Relaxed structures: PbCdSSe

In PbCdSSe, one Pb atom in 7 was replaced by In or Bi. All runs used one cell of 28 atoms, in which the atoms and the lattice relaxed.

PbCdSSe (R3m), relaxed in PBEsol (GPAW):
{"group": "R3m", "cell": {"a": 4.067, "c": 19.887}, "sites": [["Cd", "3a", 0, 0, 0.0043], ["Pb", "3a", 0, 0, 0.4974], ["S", "3a", 0, 0, 0.7402], ["Se", "3a", 0, 0, 0.2581]]}

In substituting for Pb in PbCdSSe (R3m), 1 in 7, relaxed in PBEsol (GPAW):
{"group": "R3", "cell": {"a": 10.722, "c": 19.812}, "sites": [["Cd", "3a", 0, 0, 0.4242], ["Cd", "9b", 0.0452, 0.2375, 0.0916], ["Cd", "9b", 0.1409, 0.7115, 0.4236], ["In", "3a", 0, 0, 0.9319], ["Pb", "9b", 0.0485, 0.2397, 0.5972], ["Pb", "9b", 0.1427, 0.7156, 0.9317], ["S", "3a", 0, 0, 0.6871], ["S", "9b", 0.0497, 0.24, 0.3554], ["S", "9b", 0.15, 0.7139, 0.6865], ["Se", "3a", 0, 0, 0.1724], ["Se", "9b", 0.0472, 0.2323, 0.8389], ["Se", "9b", 0.1423, 0.7156, 0.1699]]}

Bi substituting for Pb in PbCdSSe (R3m), 1 in 7, relaxed in PBEsol (GPAW):
{"group": "R3", "cell": {"a": 10.75, "c": 19.917}, "sites": [["Bi", "3a", 0, 0, 0.3586], ["Cd", "3a", 0, 0, 0.8532], ["Cd", "9b", 0.0495, 0.2382, 0.5193], ["Cd", "9b", 0.143, 0.7149, 0.8524], ["Pb", "9b", 0.0461, 0.2364, 0.0262], ["Pb", "9b", 0.1428, 0.7125, 0.3604], ["S", "3a", 0, 0, 0.1166], ["S", "9b", 0.0484, 0.2399, 0.7841], ["S", "9b", 0.1494, 0.7165, 0.1148], ["Se", "3a", 0, 0, 0.6], ["Se", "9b", 0.0483, 0.2332, 0.2683], ["Se", "9b", 0.1418, 0.7152, 0.5985]]}
